Tetragonal BeCu2GeO4 from first principles

This crystal was built from BeAg2GeO4 (I-4) by replacing Ag by Cu.

r2SCAN: meta-GGA DFT (our DFT code), gave the structure
PBEsol: plane-wave DFT (our DFT code), relaxed for itself
SevenNet-0: machine-learned potential, relaxed for itself
TASK: meta-GGA DFT (VASP), at the r2SCAN geometry

Computing times, on virtual CPUs of a shared AMD EPYC server
Method | k-points | One run
r2SCAN (our DFT code) | 11×11×11 | 2.1 min on 1 CPU
PBEsol (our DFT code) | 11×11×11 | 1.7 min on 1 CPU
r2SCAN (our DFT code, second run) | 11×11×11 | 84 s on 1 CPU
TASK (VASP) | 11×11×11 | not given
HSE06 (our DFT code) | 10×10×10 | 87 s on 8 CPUs
SevenNet-0 | n/a | under 1 s on 1 CPU
One run is the wall time to compute the 8-atom cell from scratch, at fixed geometry with those k-points, plus any analysis of its bands, orbitals and charges, which differs between methods.

TASK is a meta-GGA for band gaps, whose exchange depends strongly on the kinetic energy density, with LDA correlation. The density of states is a broadened average over interpolated bands, and can be 20% or more from the value at the Fermi level itself.

Band gap (eV): r2SCAN gives 0.00, PBEsol gives 0.00, TASK gives 0.17
Formation energy (eV/atom): r2SCAN gives −1.472, PBEsol gives −1.357, SevenNet-0 gives −1.351
Volume per atom (Å³): r2SCAN gives 10.20, PBEsol gives 10.12, SevenNet-0 gives 10.62
Density of states at E_F (states/eV per atom): r2SCAN gives 0.50, PBEsol gives 0.54
Highest phonon at Γ (cm⁻¹): PBEsol gives 723, SevenNet-0 gives 678

It has no band gap in r2SCAN, and the states at the Fermi level are mainly Cu d.

At 0 K, r2SCAN finds a vibration that is very soft or unstable.

{"space_group": "I-4 (No. 82)", "abc_angstrom": [4.529, 4.529, 7.958], "angles": [90, 90, 90], "sites": [["Be", "2b", 0, 0, 0.5], ["O", "8g", 0.1759, 0.2385, 0.3809], ["Ge", "2c", 0, 0.5, 0.25], ["Cu", "2a", 0, 0, 0], ["Cu", "2d", 0.5, 0, 0.25]]}